Relaxed structures: Ti2PdZn

Films of Ti2PdZn with (110) faces were cut to different thicknesses. Each has the bulk's composition, and bare surfaces. The in-plane lattice was held at the bulk's, and all atoms relaxed.

The (110) surface of Ti2PdZn (P4mm), 4.5 Å film, relaxed in PBE (Quantum ESPRESSO):
8
Lattice="6.1602 0 0 0 4.512 0 0 0 15.2571" pbc="T T F"
Zn 0.697 2.256 6.166
Pd 5.466 0 6.631
Ti 4.003 2.256 6.567
Ti 2.155 0 6.813
Ti 2.155 2.256 8.444
Pd 5.466 2.256 8.626
Ti 4.003 0 8.69
Zn 0.697 0 9.091

The (110) surface of Ti2PdZn (P4mm), 6.8 Å film, relaxed in PBE (Quantum ESPRESSO):
12
Lattice="6.1602 0 0 0 4.512 0 0 0 17.5141" pbc="T T F"
Zn 0.744 2.256 6.296
Pd 5.415 0 6.566
Ti 3.993 2.256 6.603
Ti 2.205 0 6.656
Zn 0.653 0 8.757
Ti 3.931 0 8.757
Ti 2.224 2.256 8.757
Pd 5.441 2.256 8.757
Ti 2.205 0 10.858
Pd 5.415 0 10.948
Ti 3.993 2.256 10.911
Zn 0.744 2.256 11.218

The (110) surface of Ti2PdZn (P4mm), 9.0 Å film, relaxed in PBE (Quantum ESPRESSO):
16
Lattice="6.1602 0 0 0 4.512 0 0 0 19.7712" pbc="T T F"
Zn 0.705 2.256 6.211
Pd 5.457 0 6.649
Ti 4.039 2.256 6.558
Ti 2.183 0 6.657
Ti 2.225 2.256 8.556
Pd 5.415 2.256 8.683
Ti 3.875 0 8.794
Zn 0.741 0 8.885
Zn 0.741 2.256 10.886
Ti 3.875 2.256 10.977
Pd 5.415 0 11.089
Ti 2.225 0 11.215
Ti 2.183 2.256 13.114
Pd 5.457 2.256 13.122
Ti 4.039 0 13.213
Zn 0.705 0 13.56
